Relaxed structures: GaP

Hydrostatic pressure was applied to GaP. The atoms and the lattice relaxed at each pressure.

GaP (R-3m), relaxed in PBEsol (GPAW):
{"group": "R-3m", "cell": {"a": 3.862, "c": 19.191}, "sites": [["Ga", "6c", 0, 0, 0.4359], ["P", "6c", 0, 0, 0.0575]]}

GaP (R-3m), at 4 GPa, relaxed in LDA (VASP):
{"group": "R-3m", "cell": {"a": 3.741, "c": 18.665}, "sites": [["Ga", "6c", 0, 0, 0.4362], ["P", "6c", 0, 0, 0.0582]]}

GaP (R-3m), at 4 GPa, relaxed in PBEsol (GPAW):
{"group": "R-3m", "cell": {"a": 3.801, "c": 18.933}, "sites": [["Ga", "6c", 0, 0, 0.4362], ["P", "6c", 0, 0, 0.0576]]}

GaP (R-3m), at 4 GPa, relaxed in r2SCAN+D3(BJ) (GPAW):
{"group": "R-3m", "cell": {"a": 3.786, "c": 18.859}, "sites": [["Ga", "6c", 0, 0, 0.4363], ["P", "6c", 0, 0, 0.0577]]}

GaP (R-3m), at 8 GPa, relaxed in LDA (VASP):
{"group": "R-3m", "cell": {"a": 3.695, "c": 18.458}, "sites": [["Ga", "6c", 0, 0, 0.4363], ["P", "6c", 0, 0, 0.0584]]}

GaP (R-3m), at 8 GPa, relaxed in PBEsol (GPAW):
{"group": "R-3m", "cell": {"a": 3.751, "c": 18.721}, "sites": [["Ga", "6c", 0, 0, 0.4364], ["P", "6c", 0, 0, 0.0577]]}

GaP (R-3m), at 8 GPa, relaxed in r2SCAN+D3(BJ) (GPAW):
{"group": "R-3m", "cell": {"a": 3.739, "c": 18.656}, "sites": [["Ga", "6c", 0, 0, 0.4364], ["P", "6c", 0, 0, 0.0578]]}

GaP (R-3m), at 12 GPa, relaxed in LDA (VASP):
{"group": "R-3m", "cell": {"a": 3.654, "c": 18.278}, "sites": [["Ga", "6c", 0, 0, 0.4365], ["P", "6c", 0, 0, 0.0584]]}

GaP (R-3m), at 12 GPa, relaxed in PBEsol (GPAW):
{"group": "R-3m", "cell": {"a": 3.708, "c": 18.539}, "sites": [["Ga", "6c", 0, 0, 0.4366], ["P", "6c", 0, 0, 0.0578]]}

GaP (R-3m), at 12 GPa, relaxed in r2SCAN+D3(BJ) (GPAW):
{"group": "R-3m", "cell": {"a": 3.698, "c": 18.481}, "sites": [["Ga", "6c", 0, 0, 0.4366], ["P", "6c", 0, 0, 0.0578]]}
